Relaxed structures: NbMoCo4

One point defect at a time was put into NbMoCo4: Nb vacancy; Mo vacancy. The perfect cell has 36 atoms. Its lattice was held, and the atoms relaxed.

A neutral Nb vacancy in NbMoCo4 (P-6m2), 36-atom cell, spin-polarized, relaxed in r2SCAN:
{"group": "P31m", "cell": {"a": 8.096, "c": 7.646}, "sites": [["Co", "3c", 0, 0.4948, 0.4997], ["Co", "3c", 0, 0.6651, 0.7503], ["Co", "3c", 0, 0.67, 0.2506], ["Co", "3c", 0, 0.8384, 0.0009], ["Co", "6d", 0.163, 0.3313, 0.4981], ["Co", "6d", 0.1684, 0.6649, 0.0013], ["Mo", "3c", 0, 0.3205, 0.1887], ["Mo", "3c", 0, 0.3308, 0.8153], ["Nb", "1a", 0, 0, 0.6764], ["Nb", "2b", "1/3", "2/3", 0.3045], ["Nb", "2b", "1/3", "2/3", 0.6952]]}

A neutral Nb vacancy in NbMoCo4 (P-6m2), 36-atom cell, spin-polarized, relaxed in PBEsol:
{"group": "P31m", "cell": {"a": 8.066, "c": 7.609}, "sites": [["Co", "3c", 0, 0.164, 0.0006], ["Co", "3c", 0, 0.3285, 0.251], ["Co", "3c", 0, 0.3331, 0.7474], ["Co", "3c", 0, 0.5014, 0.4989], ["Co", "6d", 0.1644, 0.8288, 0.5016], ["Co", "6d", 0.1667, 0.5021, 0.9996], ["Mo", "3c", 0, 0.6647, 0.1701], ["Mo", "3c", 0, 0.6862, 0.8154], ["Nb", "1a", 0, 0, 0.338], ["Nb", "2b", "1/3", "2/3", 0.312], ["Nb", "2b", "1/3", "2/3", 0.696]]}

A neutral Mo vacancy in NbMoCo4 (P-6m2), 36-atom cell, spin-polarized, relaxed in r2SCAN:
{"group": "P31m", "cell": {"a": 8.096, "c": 7.646}, "sites": [["Co", "3c", 0, 0.1622, 0.5009], ["Co", "3c", 0, 0.3358, 0.749], ["Co", "3c", 0, 0.3363, 0.2493], ["Co", "3c", 0, 0.5049, 0.0005], ["Co", "6d", 0.1638, 0.8335, 0.0015], ["Co", "6d", 0.1696, 0.505, 0.4992], ["Mo", "1a", 0, 0, 0.8253], ["Mo", "2b", "1/3", "2/3", 0.1872], ["Mo", "2b", "1/3", "2/3", 0.8149], ["Nb", "3c", 0, 0.6683, 0.6935], ["Nb", "3c", 0, 0.6817, 0.3041]]}

A neutral Mo vacancy in NbMoCo4 (P-6m2), 36-atom cell, spin-polarized, relaxed in PBEsol:
{"group": "P31m", "cell": {"a": 8.066, "c": 7.609}, "sites": [["Co", "3c", 0, 0.4981, 0.0008], ["Co", "3c", 0, 0.6582, 0.7491], ["Co", "3c", 0, 0.6651, 0.2529], ["Co", "3c", 0, 0.8359, 0.4959], ["Co", "6d", 0.1668, 0.3349, 0.0022], ["Co", "6d", 0.1687, 0.6642, 0.5018], ["Mo", "1a", 0, 0, 0.1513], ["Mo", "2b", "1/3", "2/3", 0.1665], ["Mo", "2b", "1/3", "2/3", 0.815], ["Nb", "3c", 0, 0.3104, 0.698], ["Nb", "3c", 0, 0.335, 0.3154]]}
